Relaxed structures: Zr3GeO8

In Zr3GeO8, one Zr atom in 6 (8-fold site) was replaced by V or In. All runs used one cell of 24 atoms, in which the atoms and the lattice relaxed.

In substituting for Zr (8-fold site) in Zr3GeO8 (I-42m), 1 in 6, spin-polarized, relaxed in PBEsol (VASP):
{"group": "Amm2", "cell": {"a": 7.111, "b": 7.107, "c": 10.477}, "sites": [["Ge", "2a", 0, 0, 0.0022], ["Ge", "2b", 0.5, 0, 0.4973], ["In", "2a", 0, 0, 0.5017], ["O", "4c", 0.2045, 0, 0.6622], ["O", "4c", 0.2143, 0, 0.9127], ["O", "4c", 0.2906, 0, 0.4037], ["O", "4c", 0.3064, 0, 0.1578], ["O", "4d", 0, 0.205, 0.3418], ["O", "4d", 0, 0.2082, 0.0973], ["O", "4e", 0.5, 0.1931, 0.8384], ["O", "4e", 0.5, 0.215, 0.5861], ["Zr", "2b", 0.5, 0, 0.9984], ["Zr", "8f", 0.2485, 0.2486, 0.2501]]}
